Trigonal Pt3B from first principles

Pt3B was built from Ni3C (R-3c) by replacing C by B, then replacing Ni by Pt.

How was it computed?
r2SCAN: meta-GGA DFT (our DFT code), gave the structure
HSE06: hybrid DFT (our DFT code), relaxed for itself
PBEsol: plane-wave DFT (our DFT code), relaxed for itself
PET-OMat-S: machine-learned potential, relaxed for itself

Computing times, on virtual CPUs of a shared AMD EPYC server
Method | k-points | One run
r2SCAN (our DFT code) | 9×9×9 | 79 s on 1 CPU
PBEsol (our DFT code) | 9×9×9 | 44 s on 1 CPU
MS1 (VASP) | 9×9×9 | not given
r2SCAN (our DFT code, second run) | 9×9×9 | 44 s on 1 CPU
HSEsol (our DFT code) | 7×7×7 | 44 s on 6 CPUs
HSE06 (our DFT code) | 7×7×7 | 40 s on 6 CPUs
PET-OMat-S | n/a | 1 s on 1 CPU
One run is the wall time to compute the 8-atom cell from scratch, at fixed geometry with those k-points, plus any analysis of its bands, orbitals and charges, which differs between methods.

HSE06 tends to make a metal's bands too wide and its moments too large, so a GGA is often nearer to measurement. The density of states is a broadened average over interpolated bands, and can be 20% or more from the value at the Fermi level itself.

Where are the atoms?
Trigonal, R-3c (No. 167, hexagonal axes), with a = 5.057 Å, c = 14.748 Å
B 6b (0, 0, 0)
Pt 18e (0, 0.3172, 1/4)

What is known of its stability?
At 0 K, r2SCAN finds no imaginary vibration at the zone centre.

What does the calculation predict?
Property | r2SCAN | HSE06 | PBEsol | PET-OMat-S
Formation energy (eV/atom) | −0.216 | −0.311 | −0.196 | −0.194
Volume per atom (Å³) | 13.61 | 13.47 | 13.39 | 13.90
Bulk modulus (GPa) | n/a | 252 | 261 | 224
Density of states at E_F (states/eV per atom) | 0.23 | 0.19 | 0.24 | n/a
Shear modulus (GPa) | n/a | n/a | 41 | 28
Debye temperature from elasticity (K) | n/a | n/a | 211 | 177
Highest phonon at Γ (cm⁻¹) | 587 | 598 | 603 | 589

It has no band gap in r2SCAN, and the states at the Fermi level are mainly Pt d. It has none in HSEsol or HSE06 either.